Relaxed structures: Ta2W2S5Se3

One point defect at a time was put into Ta2W2S5Se3: S-on-Se antisite (site 1 of 3); Se vacancy (site 3 of 3). The perfect cell has 24 atoms. Its lattice was held, and the atoms relaxed.

Ta2W2S5Se3 (Cm), relaxed in PBE+D3(BJ) (VASP):
{"group": "Cm", "cell": {"a": 25.103, "b": 3.278, "c": 5.679, "beta": 102.4}, "sites": [["S", "2a", 0.0642, 0.5, 0.2467], ["S", "2a", 0.1892, 0, 0.8563], ["S", "2a", 0.1901, 0.5, 0.3683], ["S", "2a", 0.3106, 0, 0.633], ["S", "2a", 0.4377, 0, 0.754], ["Se", "2a", 0.0565, 0, 0.7318], ["Se", "2a", 0.3052, 0.5, 0.1385], ["Se", "2a", 0.4435, 0.5, 0.2695], ["Ta", "2a", 0.1272, 0.5, 0.9709], ["Ta", "2a", 0.3743, 0, 0.024], ["W", "2a", 0.1269, 0, 0.4667], ["W", "2a", 0.3743, 0.5, 0.5405]]}

A neutral S-on-Se antisite (site 1 of 3) in Ta2W2S5Se3 (Cm), 24-atom cell, relaxed in PBE+D3(BJ) (VASP):
24
Lattice="0 6.5567 0 1.2113 -3.2784 -5.5486 -11.4013 -1.6392 -5.2486" pbc="T T T"
Ta -7.327 -3.326 -9.303
Ta -7.327 0.048 -9.303
Se -9.185 -1.639 -8.698
Se -9.259 1.639 -8.719
Se -5.902 -1.639 -7.979
S -6.026 1.639 -8
W -7.954 -1.639 -6.457
W -7.944 1.639 -6.527
S -9.645 0.015 -5.941
S -9.646 3.263 -5.941
S -3.579 -1.639 -5.507
S -3.584 1.638 -5.51
S -6.624 0.016 -5.29
S -6.624 3.263 -5.29
S -0.564 -1.638 -4.862
S -0.563 1.637 -4.864
W -2.259 0.003 -4.297
W -2.258 3.275 -4.3
S -4.155 0 -2.794
S -4.152 3.278 -2.793
Se -0.971 -0.001 -2.088
Se -0.976 3.279 -2.088
Ta -2.876 1.636 -1.506
Ta -2.879 4.92 -1.508

A neutral Se vacancy (site 3 of 3) in Ta2W2S5Se3 (Cm), 24-atom cell, relaxed in PBE+D3(BJ) (VASP):
23
Lattice="0 6.5567 0 1.2113 -3.2784 -5.5486 -11.4013 -1.6392 -5.2486" pbc="T T T"
Ta -7.427 -3.405 -9.211
Ta -7.427 0.128 -9.211
Se -9.242 -1.638 -8.666
Se -5.972 -1.639 -7.996
Se -5.804 1.64 -7.929
W -7.979 1.64 -6.587
W -7.999 -1.638 -6.436
S -9.674 0.033 -5.921
S -9.673 3.247 -5.921
S -3.549 -1.639 -5.545
S -3.541 1.638 -5.54
S -6.721 0.044 -5.234
S -6.721 3.236 -5.234
S -0.529 -1.643 -4.897
S -0.53 1.642 -4.895
W -2.226 -0.004 -4.332
W -2.231 3.28 -4.33
S -4.118 -0.001 -2.823
S -4.124 3.278 -2.825
Se -0.942 0 -2.12
Se -0.937 3.277 -2.126
Ta -2.844 1.643 -1.538
Ta -2.84 4.912 -1.54
